Cubic MnFeGa4O8 from first principles

The starting structure is that of MnAl2O4 (Fd-3m), with Al replaced by Ga and half of the Mn replaced by Fe in one ordered arrangement.

The geometry is from PBEsol (VASP, 520 eV cutoff) under symmetry constraints. Values from the machine-learned potential PET-OMat-S follow a separate relaxation.

Computing times, on virtual CPUs of a shared server
Method | k-points | One run
PBEsol (VASP) | 7×7×7 | not given
r2SCAN (GPAW) | 7×7×7 | 7.1 min on 8 CPUs
PET-OMat-S | n/a | under 1 s on 1 CPU
One run is the wall time to compute the 14-atom cell from scratch, at fixed geometry with those k-points, plus any analysis of its bands, orbitals and charges, which differs between methods.

The density of states is a broadened average over interpolated bands, and can be 20% or more from the value at the Fermi level itself. The orbitals' densities at the program's own Fermi level add up to more than the PBEsol density of states. Two such values in three are over 10% too low, and some by half. PBEsol often misses the gap of magnetic compounds like this one. The formation energy's elemental references include antiferromagnetic fcc Mn. Bulk MnFeGa4O8 was computed with parallel spins. At its relaxed geometry under PBEsol, one antiparallel start ends about 45 meV per magnetic atom lower, so the moment, gap and stability given are not the ground state's. The k-mesh alone can make changes of about 3% in the density of states, so its trend here is hardly resolved.

Property | PBEsol | PET-OMat-S
Formation energy (eV/atom) | −1.732 | n/a
Spin moment per atom (μB) | 0.65 | n/a
Volume per atom (Å³) | 10.64 | 11.20
Bulk modulus (GPa) | n/a | 159
Density of states within 0.4 eV of E_F (states/eV per atom) | 0.21 | n/a

It has no band gap in PBEsol, and the states at the Fermi level are mainly Fe d.

At 0 K, PET-OMat-S finds no imaginary vibration at the zone centre.

The crystal is cubic (F-43m). Its primitive cell in extended XYZ format, in Å:
14
Lattice="-2.9749 4.2072 2.9749 0 0 5.9498 2.9749 4.2072 2.9749" pbc="T T T"
O 0 5.15 4.617
O -1.349 3.057 2.975
O -1.333 3.264 5.95
O 0 5.15 7.283
O 0 1.15 4.324
O 1.333 3.264 5.95
O 0 1.15 1.626
O 1.349 3.057 2.975
Mn 0 6.311 8.925
Fe 0 0 0
Ga 0 3.157 4.465
Ga 1.485 5.257 5.95
Ga 0 3.157 7.435
Ga -1.485 5.257 5.95